Crystal record: Pb2MgSe2Te (Immm)

Pb2MgSe2Te was modelled from Pb2CdSe2Te (Immm; itself made from PbSe by substitution) by replacing Cd by Mg.

r2SCAN: meta-GGA DFT (our DFT code), gave the structure
PBE: plane-wave DFT (our DFT code), relaxed for itself
PET-OMAD-S: machine-learned potential, relaxed for itself

Computing times, on virtual CPUs of a shared Intel Xeon (Granite Rapids) server
Method | k-points | One run
r2SCAN (our DFT code) | 9×9×9 | 3.2 min on 2 CPUs
r2SCAN (GPAW) | 9×9×9 | not given
PBE (our DFT code) | 9×9×9 | 3.7 min on 1 CPU
PET-OMAD-S | n/a | under 1 s on 1 CPU
One run is the wall time to compute the 6-atom cell from scratch, at fixed geometry with those k-points, plus any analysis of its bands, orbitals and charges, which differs between methods.

Spin-orbit coupling is left out of the properties listed below, though the crystal holds Pb and Te. In r2SCAN, the conduction edge lies off the points of symmetry and was only roughly located, which at times puts the electron mass 10% or more off.

The crystal is orthorhombic (Immm). Its primitive cell in POSCAR format:
Pb2MgSe2Te
1.0
-4.2687 0 0
0 6.1095 0
2.1344 -3.0547 -6.4948
Se Mg Te Pb
2 1 1 2
Direct
0.3561 0.8561 0.7122
0.6439 0.1439 0.2878
0 0 0
0 0.5 0
0.3212 0.3212 0.6424
0.6788 0.6788 0.3576

Mg has 4 Se at 2.84 and 2 Te at 3.05 Å.

Band gap (eV): r2SCAN gives 0.55, PBE gives 0.30
Formation energy (eV/atom): r2SCAN gives −0.793, PBE gives −0.659, PET-OMAD-S gives −0.654
Volume per atom (Å³): r2SCAN gives 28.23, PBE gives 28.72, PET-OMAD-S gives 27.29
Bulk modulus (GPa): PBE gives 46, PET-OMAD-S gives 49
Harmonic-mean electron mass (m_e): r2SCAN gives 0.253
Harmonic-mean hole mass (m_e): r2SCAN gives 0.20, PBE gives 0.19
Shear modulus (GPa): PBE gives 21, PET-OMAD-S gives 26
Debye temperature from elasticity (K): PBE gives 186, PET-OMAD-S gives 207
Highest TO phonon at Γ (cm⁻¹): PBE gives 168, PET-OMAD-S gives 177

In r2SCAN the gap is indirect; the valence edge is mainly Se p and Te p; the conduction edge is mainly Pb p and Mg s.

At 0 K, PBE finds no imaginary vibration at the zone centre.